PtI2Br2 (P2/m)

This crystal was modelled from PtCl2Br2 (P2/m) by replacing Cl by I.

Method
We optimised the atoms and lattice with plane-wave rVV10 in our DFT code, keeping the symmetry. For comparison we relaxed it with r2SCAN+D3(BJ) (our DFT code) and the hybrid HSE06+D3(BJ) (our DFT code).

Computing times, on virtual CPUs of a shared AMD EPYC server
Method | k-points | One run
rVV10 (our DFT code) | 7×10×7 | 85 s on 1 CPU
r2SCAN+D3(BJ) (our DFT code) | 7×10×7 | 69 s on 1 CPU
TASK (VASP) | 7×10×7 | not given
HSE06+D3(BJ) (our DFT code) | 7×10×7 | 1.9 min on 8 CPUs
One run is the wall time to compute the 5-atom cell from scratch, at fixed geometry with those k-points, plus any analysis of its bands, orbitals and charges, which differs between methods.

The formation energy's elemental references include the Br2 molecule and the I2 molecule. HSE06+D3(BJ) (our DFT code): In tests on layered crystals, this functional made a layer's own lattice about 1% too small, and put the layers about 3% too close. HSE06+D3(BJ) tends to make a metal's bands too wide and its moments too large, so a GGA is often nearer to measurement. The density of states is a broadened average over interpolated bands, and can be 20% or more from the value at the Fermi level itself. The geometry comes from the rVV10 functional, which tends to make lattice constants too large, by up to about 3%.

Structure
The crystal is monoclinic (P2/m). Its primitive cell in fractional coordinates:
a, b, c = 5.732, 3.883, 6.817 Å; α, β, γ = 90°, 89.14°, 90°
I 0.2814 0 0.324
I 0.7186 0 0.676
Br 0.2424 0.5 0.8468
Br 0.7576 0.5 0.1532
Pt 0 0 0

Properties
Property | Method and value
Formation energy (eV/atom) | rVV10 gives −0.490, r2SCAN+D3(BJ) gives −0.405, HSE06+D3(BJ) gives −0.418
Volume per atom (Å³) | rVV10 gives 30.34, r2SCAN+D3(BJ) gives 30.21, HSE06+D3(BJ) gives 27.96
Bulk modulus (GPa) | rVV10 gives 28, r2SCAN+D3(BJ) gives 26
Density of states at E_F (states/eV per atom) | rVV10 gives 0.70, r2SCAN+D3(BJ) gives 0.47
Shear modulus (GPa) | rVV10 gives 9, r2SCAN+D3(BJ) gives 13

It has no band gap in rVV10, and the states at the Fermi level are mainly I p, Br p and Pt d. Local-orbital LDA in the program SIESTA disagrees on the formation energy, giving −0.626 eV/atom.

Stability
At 0 K, rVV10 finds no imaginary vibration at the zone centre, though HSE06+D3(BJ) finds almost no stiffness against one strain.